Relaxed structures: Ga2TeSe

In Ga2TeSe, one Ga atom in 16 (site 3 of 4) was replaced by Ge or Cd. All runs used one cell of 32 atoms, in which the atoms and the lattice relaxed.

Ga2TeSe (P-1), relaxed in r2SCAN+D3(BJ):
{"group": "P-1", "cell": {"a": 3.923, "b": 6.768, "c": 17.06, "alpha": 100.09, "beta": 96.59, "gamma": 90.0}, "sites": [["Ga", "2i", 0.0855, 0.42, 0.1763], ["Ga", "2i", 0.1583, 0.484, 0.3222], ["Ga", "2i", 0.3415, 0.9959, 0.6778], ["Ga", "2i", 0.414, 0.0605, 0.8229], ["Se", "2i", 0.3083, 0.642, 0.6107], ["Se", "2i", 0.4478, 0.7666, 0.8901], ["Te", "2i", 0.047, 0.7297, 0.0993], ["Te", "2i", 0.1969, 0.8608, 0.3994]]}

Ge substituting for Ga (site 3 of 4) in Ga2TeSe (P-1), 1 in 16, relaxed in rVV10:
32
Lattice="-1.2725 4.0306 6.8064 1.2776 4.0535 -6.819 -16.845 -2.0318 0.022" pbc="T T T"
Te -0.647 4.057 -4.987
Se -9.395 4.04 -4.345
Ga -13.164 2.015 -3.958
Ga -10.714 2.012 -3.508
Ge -4.936 4.046 -3.16
Ga -2.35 4.048 -2.883
Se -6.206 1.904 -2.434
Te -14.883 2.007 -1.848
Se -1.491 2.021 -1.599
Se -1.488 6.073 -1.605
Te -9.875 2 -0.925
Te -9.875 6.054 -0.936
Ga -13.819 -0.015 -0.409
Ga -13.81 4.028 -0.423
Ga -5.461 2.009 0.006
Ga -11.377 4.028 0.037
Ga -5.458 6.081 0.001
Ga -11.388 -0.015 0.052
Ga -3.016 2.029 0.412
Ga -3.014 6.064 0.405
Te -6.987 4.045 0.909
Te -6.985 0.004 1.036
Se -15.358 -0.016 1.584
Se -15.354 4.029 1.569
Te -1.916 4.046 1.827
Se -10.664 4.021 2.457
Ga -14.446 2.008 2.852
Ga -11.996 2.009 3.303
Ga -6.082 4.033 3.468
Ga -3.647 4.035 3.91
Se -7.476 2.136 4.379
Te -16.162 1.997 4.964

Ge substituting for Ga (site 3 of 4) in Ga2TeSe (P-1), 1 in 16, relaxed in r2SCAN+D3(BJ):
32
Lattice="-1.2527 3.9529 6.6283 1.2553 3.9673 -6.6362 -16.9262 -1.9855 -0.047" pbc="T T T"
Te -0.706 3.973 -4.908
Se -9.53 3.967 -4.255
Ga -13.209 1.986 -3.889
Ga -10.816 1.984 -3.438
Ge -4.987 3.926 -3.064
Ga -2.445 3.961 -2.881
Se -6.227 1.765 -2.355
Te -14.898 1.983 -1.838
Se -1.566 1.983 -1.6
Se -1.562 5.937 -1.612
Te -9.995 1.982 -0.917
Te -9.987 5.946 -0.924
Ga -13.851 0 -0.44
Ga -13.848 3.966 -0.447
Ga -11.473 0.001 0.016
Ga -5.443 1.93 -0.031
Ga -11.471 3.967 0.009
Ga -5.442 5.973 -0.044
Ga -3.049 5.956 0.344
Ga -3.053 1.973 0.353
Te -6.903 3.954 0.833
Te -6.933 -0.002 0.983
Se -15.352 0.001 1.508
Se -15.352 3.962 1.501
Te -2.005 3.964 1.734
Se -10.78 3.96 2.371
Ga -14.465 1.982 2.744
Ga -12.072 1.984 3.193
Ga -6.069 3.943 3.361
Ga -3.685 3.955 3.786
Se -7.443 2.116 4.237
Te -16.159 1.977 4.792

Ge substituting for Ga (site 3 of 4) in Ga2TeSe (P-1), 1 in 16, relaxed in HSE06+D3(BJ):
32
Lattice="-1.2432 3.9181 6.5589 1.2445 3.9181 -6.5586 -16.4689 -1.9617 0.0111" pbc="T T T"
Te -0.605 3.919 -4.843
Se -9.172 3.913 -4.137
Ga -12.868 1.953 -3.799
Ga -10.475 1.95 -3.352
Ge -4.88 3.917 -3.017
Ga -2.342 3.92 -2.84
Se -6.113 1.782 -2.349
Te -14.557 1.953 -1.773
Se -1.441 1.969 -1.571
Se -1.441 5.871 -1.57
Te -9.657 1.953 -0.852
Te -9.652 5.876 -0.85
Ga -13.507 -0.005 -0.381
Ga -13.51 3.916 -0.385
Ga -5.332 1.92 -0.027
Ga -5.332 5.917 -0.028
Ga -11.132 -0.004 0.078
Ga -11.135 3.917 0.07
Ga -2.943 1.951 0.354
Ga -2.943 5.887 0.355
Te -6.791 3.92 0.84
Te -6.824 0.001 0.979
Se -15.018 -0.002 1.54
Se -15.023 3.912 1.536
Te -1.891 3.919 1.733
Se -10.41 3.916 2.408
Ga -14.109 1.958 2.763
Ga -11.715 1.962 3.209
Ga -5.943 3.919 3.338
Ga -3.562 3.92 3.766
Se -7.353 2.132 4.207
Te -15.806 1.958 4.783

Cd substituting for Ga (site 3 of 4) in Ga2TeSe (P-1), 1 in 16, spin-polarized, relaxed in rVV10:
32
Lattice="-1.2281 4.0524 6.8619 1.2106 4.0511 -6.8644 -16.6101 -1.9895 -0.0739" pbc="T T T"
Te -0.614 4.058 -5.051
Se -9.281 4.09 -4.475
Ga -13.023 2.057 -4.026
Ga -10.567 2.06 -3.59
Cd -4.872 4.055 -3.32
Ga -2.325 4.057 -2.902
Se -6.207 1.91 -2.439
Te -14.724 2.056 -1.896
Se -1.409 1.997 -1.617
Se -1.417 6.116 -1.617
Te -9.726 2.069 -1.007
Te -9.728 6.112 -1.012
Ga -13.651 0.025 -0.475
Ga -13.663 4.087 -0.472
Ga -5.422 1.954 -0.083
Ga -5.43 6.154 -0.081
Ga -11.211 0.031 -0.036
Ga -11.225 4.09 -0.031
Ga -2.962 1.989 0.373
Ga -2.97 6.125 0.373
Te -6.945 -0.003 0.872
Te -6.792 4.049 0.934
Se -15.146 0.031 1.56
Se -15.16 4.084 1.56
Te -1.965 4.057 1.798
Se -10.496 4.09 2.391
Ga -14.246 2.059 2.836
Ga -11.788 2.062 3.273
Ga -6.087 4.053 3.569
Ga -3.609 4.056 3.978
Se -7.427 2.139 4.429
Te -15.955 2.055 4.961

Cd substituting for Ga (site 3 of 4) in Ga2TeSe (P-1), 1 in 16, spin-polarized, relaxed in r2SCAN+D3(BJ):
32
Lattice="-1.2296 3.9607 6.707 1.2154 3.9615 -6.7101 -16.6141 -1.952 -0.065" pbc="T T T"
Te -0.665 3.962 -4.946
Se -9.338 3.997 -4.338
Ga -12.997 2.01 -3.922
Ga -10.597 2.012 -3.484
Cd -4.8 3.959 -3.264
Ga -2.304 3.961 -2.834
Se -6.152 1.87 -2.415
Te -14.666 2.008 -1.843
Se -1.464 1.946 -1.582
Se -1.47 5.977 -1.583
Te -9.78 2.019 -0.954
Te -9.782 5.973 -0.957
Ga -13.622 0.025 -0.442
Ga -13.633 3.994 -0.442
Ga -5.409 1.899 -0.111
Ga -5.416 6.017 -0.11
Ga -11.235 0.03 -0.001
Ga -11.248 3.995 0.001
Ga -3.011 5.982 0.35
Ga -3.004 1.938 0.351
Te -6.901 -0.006 0.83
Te -6.734 3.955 0.889
Se -15.095 0.028 1.538
Se -15.106 3.99 1.537
Te -2.032 3.961 1.751
Se -10.557 3.995 2.371
Ga -14.223 2.011 2.787
Ga -11.821 2.014 3.226
Ga -6.07 3.956 3.475
Ga -3.645 3.959 3.877
Se -7.375 2.079 4.296
Te -15.899 2.008 4.86

Cd substituting for Ga (site 3 of 4) in Ga2TeSe (P-1), 1 in 16, spin-polarized, relaxed in HSE06+D3(BJ):
32
Lattice="-1.2659 3.9211 6.6338 1.2734 3.9222 -6.6331 -16.2579 -1.9761 0.1132" pbc="T T T"
Te -0.548 3.921 -4.832
Se -8.999 3.908 -4.124
Ga -12.686 1.949 -3.763
Ga -10.29 1.948 -3.311
Cd -4.679 3.911 -3.158
Ga -2.176 3.914 -2.745
Se -6.075 1.853 -2.368
Te -14.36 1.95 -1.713
Se -1.345 1.919 -1.497
Se -1.345 5.91 -1.5
Te -9.508 1.952 -0.79
Te -9.494 5.864 -0.79
Ga -13.34 -0.016 -0.305
Ga -13.345 3.916 -0.304
Ga -5.313 1.888 -0.081
Ga -5.309 5.953 -0.081
Ga -10.964 -0.016 0.154
Ga -10.969 3.914 0.156
Ga -2.92 1.926 0.39
Ga -2.915 5.916 0.391
Te -6.793 0.001 0.865
Te -6.639 3.922 0.911
Se -14.847 -0.009 1.63
Se -14.85 3.91 1.631
Te -1.951 3.92 1.802
Se -10.267 3.908 2.507
Ga -13.956 1.95 2.873
Ga -11.558 1.95 3.325
Ga -6.003 3.917 3.481
Ga -3.583 3.917 3.89
Se -7.337 2.057 4.263
Te -15.643 1.951 4.913
